Relaxed structures: H3AlO3

Biaxial strain was applied to H3AlO3 in the (001) plane. Positive strain is tensile. The atoms and the rest of the lattice relaxed, so that the only stress is the imposed one.

H3AlO3 (P212121), relaxed in PBE (VASP):
{"group": "P2_12_12_1", "cell": {"a": 5.116, "b": 5.156, "c": 7.291}, "sites": [["Al", "4a", 0.2477, 0.9997, 0.4996], ["H", "4a", 0.0358, 0.2, 0.7534], ["H", "4a", 0.079, 0.3303, 0.2999], ["H", "4a", 0.2128, 0.4581, 0.0205], ["O", "4a", 0.0719, 0.3181, 0.4367], ["O", "4a", 0.0844, 0.3212, 0.0577], ["O", "4a", 0.1352, 0.0362, 0.7501]]}

H3AlO3 (P212121), -2% biaxial strain in the (001) plane, relaxed in PBE (VASP):
{"group": "P2_12_12_1", "cell": {"a": 5.014, "b": 5.053, "c": 7.319}, "sites": [["Al", "4a", 0.2473, 0.9986, 0.4994], ["H", "4a", 0.0344, 0.2095, 0.7529], ["H", "4a", 0.0825, 0.3347, 0.2981], ["H", "4a", 0.2174, 0.4635, 0.02], ["O", "4a", 0.075, 0.3216, 0.4346], ["O", "4a", 0.0865, 0.3243, 0.0604], ["O", "4a", 0.1308, 0.0389, 0.75]]}

H3AlO3 (P212121), -1% biaxial strain in the (001) plane, relaxed in PBE (VASP):
{"group": "P2_12_12_1", "cell": {"a": 5.065, "b": 5.105, "c": 7.305}, "sites": [["Al", "4a", 0.2475, 0.9991, 0.4995], ["H", "4a", 0.035, 0.2047, 0.7531], ["H", "4a", 0.0808, 0.3325, 0.299], ["H", "4a", 0.2152, 0.4609, 0.0202], ["O", "4a", 0.0735, 0.3199, 0.4357], ["O", "4a", 0.0855, 0.3228, 0.059], ["O", "4a", 0.133, 0.0375, 0.7501]]}

H3AlO3 (P212121), +1% biaxial strain in the (001) plane, relaxed in PBE (VASP):
{"group": "P2_12_12_1", "cell": {"a": 5.167, "b": 5.208, "c": 7.278}, "sites": [["Al", "4a", 0.2481, 0.0003, 0.4998], ["H", "4a", 0.0369, 0.1958, 0.7537], ["H", "4a", 0.0772, 0.3279, 0.3007], ["H", "4a", 0.2103, 0.4551, 0.0208], ["O", "4a", 0.0702, 0.3161, 0.4377], ["O", "4a", 0.0832, 0.3193, 0.0565], ["O", "4a", 0.1374, 0.0351, 0.7502]]}

H3AlO3 (P212121), +2% biaxial strain in the (001) plane, relaxed in PBE (VASP):
{"group": "P2_12_12_1", "cell": {"a": 5.219, "b": 5.259, "c": 7.264}, "sites": [["Al", "4a", 0.2486, 0.0012, 0.4999], ["H", "4a", 0.038, 0.1917, 0.7541], ["H", "4a", 0.0752, 0.3253, 0.3014], ["H", "4a", 0.2077, 0.4518, 0.0212], ["O", "4a", 0.0683, 0.3139, 0.4385], ["O", "4a", 0.0819, 0.3171, 0.0554], ["O", "4a", 0.1396, 0.034, 0.7502]]}

H3AlO3 (P212121), +2% biaxial strain in the (001) plane, other dimensions held, relaxed in PBE (VASP):
{"group": "P2_12_12_1", "cell": {"a": 5.219, "b": 5.259, "c": 7.291}, "sites": [["Al", "4a", 0.2484, 0.0009, 0.4999], ["H", "4a", 0.0385, 0.1914, 0.7541], ["H", "4a", 0.0749, 0.3252, 0.3023], ["H", "4a", 0.2076, 0.4518, 0.0212], ["O", "4a", 0.068, 0.3137, 0.4389], ["O", "4a", 0.0817, 0.3171, 0.055], ["O", "4a", 0.1403, 0.0338, 0.7502]]}
